Er2Mn7P4 (Pmn21)

The starting structure is that of Ca2Ni7P4 (Pmn21), with Ca replaced by Er, and Ni replaced by Mn.

Method
VASP relaxed the atoms and the lattice in PBE, with PBE PAW potentials (P, Mn_pv, Er_3), a 520 eV cutoff, Gaussian smearing of 0.1 eV and 7×3×3 k-points along the computed cell's own vectors. The spins are collinear and spin–orbit coupling is left out, so no moment has an orbital part. An atom's moment is the part within a sphere round it, so the atoms' moments needn't add up to the cell's. In a test, such moments on V to Ni lay typically 0.2 to 0.4 μB from measured ordered moments. In a test, a search of spin orders like the one below ended with antiparallel spins for three in four known antiferromagnets, and with parallel ones for seven in eight ferromagnets.

Computing times, on virtual CPUs of a shared server
Method | k-points | Work | Runs | Total CPU time
PBE (VASP) | 7×3×3 | 1 cell of 26 atoms, relaxed | 5 | 17 h
A total includes any relaxation, mostly from another method's geometry, and further runs for band edges, spin states, other properties or references, whose cells and meshes can differ.

The 4f electrons of Er are frozen in the core, as in Er³⁺, so no computed moment includes theirs. By Hund's rules the free ion has 9 μB, from spin and orbit together, and a crystal's field can lower that. The PBE formation energy is against the pure elements, each relaxed by the same method, and has no fitted corrections. In a test on known compounds, such values lay typically 0.05 eV per atom from measured enthalpies, and over 0.18 in one case of ten. It doesn't show whether the crystal is stable against other compounds.

Structure
The crystal is orthorhombic (Pmn21). Its 26-atom cell in fractional coordinates:
a, b, c = 3.638, 9.404, 10.486 Å; α, β, γ = 90°, 90°, 90°
P 0 0.1641 0.8908
P 0.5 0.8359 0.3908
P 0 0.8495 0.0767
P 0.5 0.1505 0.5767
P 0 0.8051 0.7178
P 0.5 0.1949 0.2178
P 0 0.4889 0.4641
P 0.5 0.5111 0.9641
Mn 0 0.0581 0.692
Mn 0.5 0.9419 0.192
Mn 0 0.736 0.5021
Mn 0.5 0.264 0.0021
Mn 0 0.0995 0.0997
Mn 0.5 0.9005 0.5997
Mn 0 0.7582 0.273
Mn 0.5 0.2418 0.773
Mn 0 0.3087 0.6086
Mn 0.5 0.6913 0.1086
Mn 0 0.6697 0.9212
Mn 0.5 0.3303 0.4212
Mn 0 0.4049 0.8618
Mn 0.5 0.5951 0.3618
Er 0 0.0648 0.3936
Er 0.5 0.9352 0.8936
Er 0 0.4358 0.1826
Er 0.5 0.5642 0.6826

Spin moments in μB, without the 4f electrons of Er, in the same order of atoms:
PBE: −0.06 −0.06 −0.08 −0.08 −0.06 −0.06 −0.06 −0.06 1.87 1.87 1.74 1.74 1.70 1.70 1.45 1.45 1.88 1.88 2.12 2.12 1.85 1.85 −0.07 −0.07 −0.13 −0.13

Results
Net spin moment of the 26-atom cell, without the 4f electrons of Er: PBE gives 24.94 μB
Formation energy: PBE gives −0.715 eV/atom
Volume: PBE gives 13.80 Å³ per atom

In PBE the state given has parallel spins, and no gap or one of under 0.1 eV. Its spins started with sizes of 4 μB on Mn. The crystal was first relaxed from a start with parallel spins, and two other patterns of signs were then tried at that geometry. The first state is the one given. The nearest other had antiparallel spins that don't cancel, with a net moment of 20.06 μB for this cell, and lay 11 meV per atom of Mn above it. An order that wasn't tried may lie lower. The relaxation kept the symmetry of the atoms and their starting spins. Any distortions of under 0.02 Å were then averaged out.